Relaxed structures: Gd2CuO4

In Gd2CuO4, every Gd atom was replaced by La, Eu or Bi. Each began in the structure of Gd2CuO4, and the atoms and the lattice relaxed within its symmetry.

Gd2CuO4 (I4/mmm), spin-polarized, unstable to distortion according to a learned potential, relaxed in r2SCAN+D3(BJ) (VASP):
{"group": "I4/mmm", "cell": {"a": 3.87, "c": 11.803}, "sites": [["Cu", "2a", 0, 0, 0], ["Gd", "4e", 0, 0, 0.3502], ["O", "4c", 0, 0.5, 0], ["O", "4d", 0, 0.5, 0.25]]}

La2CuO4 (I4/mmm), relaxed in PBE (VASP):
{"group": "I4/mmm", "cell": {"a": 4.019, "c": 12.664}, "sites": [["Cu", "2a", 0, 0, 0], ["La", "4e", 0, 0, 0.3508], ["O", "4c", 0, 0.5, 0], ["O", "4d", 0, 0.5, 0.25]]}

Eu2CuO4 (I4/mmm), spin-polarized, relaxed in PBE (VASP):
{"group": "I4/mmm", "cell": {"a": 3.922, "c": 12.061}, "sites": [["Cu", "2a", 0, 0, 0], ["Eu", "4e", 0, 0, 0.3519], ["O", "4c", 0, 0.5, 0], ["O", "4d", 0, 0.5, 0.25]]}

Bi2CuO4 (I4/mmm), relaxed in PBE (VASP):
{"group": "I4/mmm", "cell": {"a": 3.969, "c": 12.57}, "sites": [["Bi", "4e", 0, 0, 0.3517], ["Cu", "2a", 0, 0, 0], ["O", "4c", 0, 0.5, 0], ["O", "4d", 0, 0.5, 0.25]]}

Bi2CuO4 (I4/mmm), relaxed in r2SCAN+D3(BJ) (VASP):
{"group": "I4/mmm", "cell": {"a": 3.916, "c": 12.419}, "sites": [["Bi", "4e", 0, 0, 0.3519], ["Cu", "2a", 0, 0, 0], ["O", "4c", 0, 0.5, 0], ["O", "4d", 0, 0.5, 0.25]]}

Bi2CuO4 (I4/mmm), held on the lattice of Gd2CuO4, relaxed in PBE (VASP):
{"group": "I4/mmm", "cell": {"a": 3.912, "c": 11.973}, "sites": [["Bi", "4e", 0, 0, 0.3537], ["Cu", "2a", 0, 0, 0], ["O", "4c", 0, 0.5, 0], ["O", "4d", 0, 0.5, 0.25]]}
